Computed properties of HfIrNi (Cmcm)

This crystal was built from HfIrCu (Cmcm) by replacing Cu by Ni.

Our DFT code relaxed the cell in r2SCAN, with our DFT code's soft PAW datasets, plane waves to 500 eV, Gaussian smearing of 0.1 eV. A copy was also relaxed with the hybrid HSE06 (our DFT code), PBEsol (our DFT code) and the machine-learned potential SevenNet-0.

Computing times, on virtual CPUs of a shared AMD EPYC server
Method | k-points | One run
r2SCAN (our DFT code) | 9×9×7 | 65 s on 1 CPU
PBEsol (our DFT code) | 9×9×7 | 43 s on 1 CPU
OFR2 (VASP) | 9×9×7 | not given
r2SCAN+rVV10 (our DFT code) | 9×9×7 | 38 s on 1 CPU
HISS (our DFT code) | 7×7×6 | 96 s on 4 CPUs
HSE06 (our DFT code) | 7×7×6 | 90 s on 4 CPUs
SevenNet-0 | n/a | under 1 s on 1 CPU
PBEsol+DMFT (w2dynamics) | 10×10×8 | not given
One run is the wall time to compute the 6-atom cell from scratch, at fixed geometry with those k-points, plus any analysis of its bands, orbitals and charges, which differs between methods. DMFT's k-points and times are for primitive cells, which can have fewer atoms, and one run covers its bands and all the iterations of its loop.

The properties listed below are for a state with no moment on Ni. HSE06 tends to make a metal's bands too wide and its moments too large, so a GGA is often nearer to measurement. The density of states is a broadened average over interpolated bands, and can be 20% or more from the value at the Fermi level itself.

The crystal is orthorhombic (Cmcm). Its primitive cell in extended XYZ format, in Å:
6
Lattice="2.0893 -4.4833 0 2.0893 4.4833 0 0 0 4.9931" pbc="T T T"
Ni 0 0 0
Ni 0 0 2.497
Hf 2.089 -1.93 1.248
Hf 2.089 1.93 3.745
Ir 2.089 0.825 1.248
Ir 2.089 -0.825 3.745

Property | r2SCAN | HSE06 | PBEsol | SevenNet-0
Formation energy (eV/atom) | −0.703 | −0.710 | −0.654 | −0.675
Volume per atom (Å³) | 15.59 | 15.59 | 15.36 | 15.74
Bulk modulus (GPa) | 216 | n/a | 221 | 196
Density of states at E_F (states/eV per atom) | 0.67 | 0.50 | 0.70 | n/a
Shear modulus (GPa) | 71 | n/a | 73 | 37
Debye temperature from elasticity (K) | 289 | n/a | 293 | 211
Highest phonon at Γ (cm⁻¹) | n/a | 259 | 262 | 228

It has no band gap in r2SCAN, and the states at the Fermi level are mainly Ni d, Hf d and Ir d. It has none in HISS or HSE06 either. Dynamical mean-field theory (PBEsol+DMFT in w2dynamics; U = 8.5 eV and J = 0.93 eV on Ni d) describes the paramagnet at 600 K. Such results depend on U and J. The paramagnet is a Fermi liquid. It has a mass enhancement of 1.3 and no large unscreened d moment.

At 0 K, PBEsol finds no imaginary vibration at the zone centre.